Relaxed structures: CdGeAs2

The amount of Cr in CdGeAs2 was varied, by putting it in place of one Ge atom in cells of 32 and 16 atoms. In each cell the atoms and the lattice relaxed.

Cr substituting for Ge in CdGeAs2 (I-42d), 12.5% Cr, spin-polarized, relaxed in r2SCAN (VASP):
{"group": "I-4", "cell": {"a": 8.452, "c": 22.577}, "sites": [["As", "8g", 0.0113, 0.2625, 0.188], ["As", "8g", 0.0127, 0.7636, 0.9378], ["As", "8g", 0.0144, 0.2655, 0.6868], ["As", "8g", 0.0218, 0.77, 0.4384], ["Cd", "4e", 0, 0, 0.2518], ["Cd", "4f", 0, 0.5, 0.002], ["Cd", "8g", 0.2448, 0.2498, 0.3767], ["Cr", "2b", 0, 0, 0.5], ["Ge", "2a", 0, 0, 0], ["Ge", "2c", 0, 0.5, 0.25], ["Ge", "2d", 0, 0.5, 0.75], ["Ge", "8g", 0.2473, 0.248, 0.1256]]}

Cr substituting for Ge in CdGeAs2 (I-42d), 12.5% Cr, spin-polarized, relaxed in PBEsol (VASP):
{"group": "I-4", "cell": {"a": 8.402, "c": 22.526}, "sites": [["As", "8g", 0.0091, 0.2614, 0.1876], ["As", "8g", 0.0106, 0.7617, 0.9379], ["As", "8g", 0.0123, 0.2635, 0.6868], ["As", "8g", 0.0218, 0.7722, 0.44], ["Cd", "4e", 0, 0, 0.2512], ["Cd", "4f", 0, 0.5, 0.0023], ["Cd", "8g", 0.2427, 0.2494, 0.3774], ["Cr", "2b", 0, 0, 0.5], ["Ge", "2a", 0, 0, 0], ["Ge", "2c", 0, 0.5, 0.25], ["Ge", "2d", 0, 0.5, 0.75], ["Ge", "8g", 0.2477, 0.2479, 0.1254]]}

Cr substituting for Ge in CdGeAs2 (I-42d), 25% Cr, spin-polarized, relaxed in r2SCAN (VASP):
16
Lattice="2.9768 2.9777 5.6551 -2.9768 -2.9777 5.6551 5.9622 -5.9641 0" pbc="T T T"
As 4.338 -4.494 1.422
As 1.745 -1.503 1.431
Ge 2.983 -5.962 2.832
Cd 5.96 -2.984 2.869
As 4.468 -7.294 4.243
As 1.499 -4.63 4.243
As 4.462 -1.265 4.215
As 1.496 1.26 4.215
Ge 5.936 -5.936 5.653
Cd 2.967 -2.916 5.656
Ge 5.984 -0.033 5.653
Cd 2.991 2.912 5.656
As 4.605 -4.452 7.077
As 1.236 -1.479 7.086
Cd 2.979 -0.002 8.445
Cr 0.002 -2.98 8.476

Cr substituting for Ge in CdGeAs2 (I-42d), 25% Cr, spin-polarized, relaxed in PBEsol (VASP):
16
Lattice="2.96 2.9552 5.629 -2.96 -2.9552 5.629 5.9283 -5.9187 0" pbc="T T T"
As 4.342 -4.463 1.411
As 1.747 -1.473 1.451
Ge 2.966 -5.917 2.815
Cr 2.962 -0.002 2.817
Cd 5.926 -2.961 2.87
As 4.437 -7.27 4.218
As 1.496 -4.563 4.218
As 4.425 -1.241 4.177
As 1.499 1.237 4.177
Ge 0.042 -5.933 5.626
Ge 5.89 -5.901 5.626
Cd 2.948 -2.87 5.631
Cd 2.976 2.866 5.631
As 4.55 -4.415 7.04
As 1.217 -1.486 7.08
Cd 2.962 -0.002 8.388
